Relaxed structures: InP

Films of InP with (10-10) faces were cut to different thicknesses. Each has the bulk's composition, and bare surfaces. The in-plane lattice was held at the bulk's, and all atoms relaxed.

The (10-10) surface of InP (P63mc), 7.3 Å film, relaxed in PBE (GPAW):
8
Lattice="4.198 0 0 0 6.8881 0 0 0 17.8474" pbc="T T F"
P 2.099 6.04 6.206
In 2.099 3.712 7.062
In 0 6.724 7.526
P 0 2.466 7.783
P 0 5.91 10.064
In 0 3.28 10.322
In 2.099 0.268 10.786
P 2.099 2.596 11.641
